Relaxed structures: HfZrO2Se2

Hydrostatic pressure was applied to HfZrO2Se2. The atoms and the lattice relaxed at each pressure.

HfZrO2Se2 (Pmm2), relaxed in rSCAN (VASP):
{"group": "Pmm2", "cell": {"a": 3.945, "b": 3.971, "c": 7.593}, "sites": [["Hf", "1a", 0, 0, 0.0772], ["O", "1c", 0.5, 0, 0.089], ["O", "1c", 0.5, 0, 0.5943], ["Se", "1b", 0, 0.5, 0.3275], ["Se", "1b", 0, 0.5, 0.8343], ["Zr", "1d", 0.5, 0.5, 0.5776]]}

HfZrO2Se2 (Pmm2), at 2 GPa, relaxed in PBEsol (VASP):
{"group": "Pmm2", "cell": {"a": 3.91, "b": 3.92, "c": 7.502}, "sites": [["Hf", "1a", 0, 0, 0.0712], ["O", "1c", 0.5, 0, 0.0981], ["O", "1c", 0.5, 0, 0.6044], ["Se", "1b", 0, 0.5, 0.3246], ["Se", "1b", 0, 0.5, 0.8301], ["Zr", "1d", 0.5, 0.5, 0.5716]]}

HfZrO2Se2 (Pmm2), at 2 GPa, relaxed in rSCAN (VASP):
{"group": "Pmm2", "cell": {"a": 3.928, "b": 3.949, "c": 7.53}, "sites": [["Hf", "1a", 0, 0, 0.0752], ["O", "1c", 0.5, 0, 0.0916], ["O", "1c", 0.5, 0, 0.5979], ["Se", "1b", 0, 0.5, 0.3266], ["Se", "1b", 0, 0.5, 0.8331], ["Zr", "1d", 0.5, 0.5, 0.5756]]}

HfZrO2Se2 (Pmm2), at 4 GPa, relaxed in PBEsol (VASP):
{"group": "Pmm2", "cell": {"a": 3.89, "b": 3.899, "c": 7.446}, "sites": [["Hf", "1a", 0, 0, 0.0697], ["O", "1c", 0.5, 0, 0.1008], ["O", "1c", 0.5, 0, 0.6072], ["Se", "1b", 0, 0.5, 0.3235], ["Se", "1b", 0, 0.5, 0.8288], ["Zr", "1d", 0.5, 0.5, 0.57]]}

HfZrO2Se2 (Pmm2), at 4 GPa, relaxed in rSCAN (VASP):
{"group": "Pmm2", "cell": {"a": 3.911, "b": 3.929, "c": 7.473}, "sites": [["Hf", "1a", 0, 0, 0.0733], ["O", "1c", 0.5, 0, 0.0944], ["O", "1c", 0.5, 0, 0.6012], ["Se", "1b", 0, 0.5, 0.3256], ["Se", "1b", 0, 0.5, 0.8319], ["Zr", "1d", 0.5, 0.5, 0.5737]]}

HfZrO2Se2 (Pmm2), at 6 GPa, relaxed in PBEsol (VASP):
{"group": "Pmm2", "cell": {"a": 3.872, "b": 3.879, "c": 7.395}, "sites": [["Hf", "1a", 0, 0, 0.0683], ["O", "1c", 0.5, 0, 0.1033], ["O", "1c", 0.5, 0, 0.6096], ["Se", "1b", 0, 0.5, 0.3225], ["Se", "1b", 0, 0.5, 0.8276], ["Zr", "1d", 0.5, 0.5, 0.5686]]}

HfZrO2Se2 (Pmm2), at 6 GPa, relaxed in rSCAN (VASP):
{"group": "Pmm2", "cell": {"a": 3.894, "b": 3.909, "c": 7.422}, "sites": [["Hf", "1a", 0, 0, 0.0717], ["O", "1c", 0.5, 0, 0.0969], ["O", "1c", 0.5, 0, 0.6041], ["Se", "1b", 0, 0.5, 0.3246], ["Se", "1b", 0, 0.5, 0.8307], ["Zr", "1d", 0.5, 0.5, 0.5721]]}

HfZrO2Se2 (Pmm2), at 8 GPa, relaxed in PBEsol (VASP):
{"group": "Pmm2", "cell": {"a": 3.854, "b": 3.859, "c": 7.347}, "sites": [["Hf", "1a", 0, 0, 0.0671], ["O", "1c", 0.5, 0, 0.1056], ["O", "1c", 0.5, 0, 0.6119], ["Se", "1b", 0, 0.5, 0.3215], ["Se", "1b", 0, 0.5, 0.8265], ["Zr", "1d", 0.5, 0.5, 0.5674]]}

HfZrO2Se2 (Pmm2), at 8 GPa, relaxed in rSCAN (VASP):
{"group": "Pmm2", "cell": {"a": 3.877, "b": 3.89, "c": 7.373}, "sites": [["Hf", "1a", 0, 0, 0.0702], ["O", "1c", 0.5, 0, 0.0993], ["O", "1c", 0.5, 0, 0.6066], ["Se", "1b", 0, 0.5, 0.3237], ["Se", "1b", 0, 0.5, 0.8295], ["Zr", "1d", 0.5, 0.5, 0.5706]]}
